Computed properties of Co2CuPtAl4 (P1)

This crystal was derived from CoPtAl2 (P21; itself made from PtAl by substitution) by making a 1 + 1 superlattice of Pt and Cu (010) planes.

We optimised the atoms and lattice with plane-wave PBEsol in VASP. We then ran LAK (VASP) on the result. For comparison we relaxed it with the machine-learned potential PET-OMat-S.

Computing times, on virtual CPUs of a shared Intel Xeon server
Method | k-points | One run
PBEsol (VASP) | 8×8×8 | 2 min on 4 CPUs
LAK (VASP) | 8×8×8 | 4.9 min on 8 CPUs
PET-OMat-S | n/a | under 1 s on 1 CPU
One run is the wall time to compute the 8-atom cell from scratch, at fixed geometry with those k-points, plus any analysis of its bands, orbitals and charges, which differs between methods.

The properties listed below are for a state with no moment on Co. The density of states is a broadened average over interpolated bands, and can be 20% or more from the value at the Fermi level itself.

The crystal is triclinic (P1). Its primitive cell in fractional coordinates:
a, b, c = 4.679, 4.687, 4.666 Å; α, β, γ = 89.99°, 89.86°, 90.6°
Al 0.8561 0.6068 0.1557
Al 0.1408 0.3883 0.664
Al 0.6666 0.0839 0.8497
Al 0.3346 0.9221 0.3472
Co 0.1559 0.8901 0.8598
Co 0.8582 0.114 0.3404
Cu 0.3539 0.4003 0.1439
Pt 0.6339 0.5944 0.6393

At 0 K, PET-OMat-S finds no imaginary vibration in a supercell of 64 atoms.

Property | PBEsol | PET-OMat-S | LAK
Formation energy (eV/atom) | −0.566 | −0.564 | n/a
Volume per atom (Å³) | 12.79 | 13.14 | n/a
Bulk modulus (GPa) | n/a | 151 | n/a
Density of states within 0.4 eV of E_F (states/eV per atom) | 0.61 | n/a | 0.55

It has no band gap in PBEsol. The force field EAM has no result, as it relaxes the crystal to another structure.